Crystal record: Na2HgGeO4 (Pmm2)

Na2HgGeO4 was derived from Na2CdGeO4 (Pmm2; itself made from LiMnO2 by substitution) by replacing Cd by Hg.

Method
We optimised the atoms and lattice with plane-wave PBEsol in VASP, keeping the symmetry. For comparison we relaxed it with the machine-learned potential MACE-MPA-0 and revPBE (GPAW).

Computing times, on virtual CPUs of a shared server
Method | k-points | One run
PBEsol (VASP) | 8×6×4 | not given
revPBE (GPAW) | 8×6×4 | 3.4 min on 2 CPUs
SCAN (VASP) | 8×6×4 | not given
MACE-MPA-0 | n/a | under 1 s on 1 CPU
One run is the wall time to compute the 8-atom cell from scratch, at fixed geometry with those k-points, plus any analysis of its bands, orbitals and charges, which differs between methods.

A machine-learned potential finds that this structure, once disturbed, distorts and gains at least 165 meV per atom.

Structure
The crystal is orthorhombic (Pmm2). Its primitive cell in extended XYZ format, in Å:
8
Lattice="2.9663 0 0 0 4.2967 0 0 0 7.4906" pbc="T T T"
O 1.483 0 2.844
O 0 2.148 0.148
O 1.483 0 6.523
O 0 2.148 5.153
Na 1.483 2.148 3.119
Na 0 0 4.645
Ge 1.483 2.148 6.413
Hg 0 0 1.117

Hg has 6 O at 2.28 to 2.56 Å; Ge has 6 O at 1.92 to 2.15 Å.

Properties
Formation energy (eV/atom): PBEsol gives −1.204, MACE-MPA-0 gives −1.243
Volume per atom (Å³): PBEsol gives 11.93, MACE-MPA-0 gives 12.51, revPBE gives 12.80
Highest TO phonon at Γ (cm⁻¹): PBEsol gives 594, MACE-MPA-0 gives 545

It has no band gap in PBEsol.

Stability
At 0 K, PBEsol finds it unstable, with imaginary vibration at the zone centre (down to 293i cm⁻¹).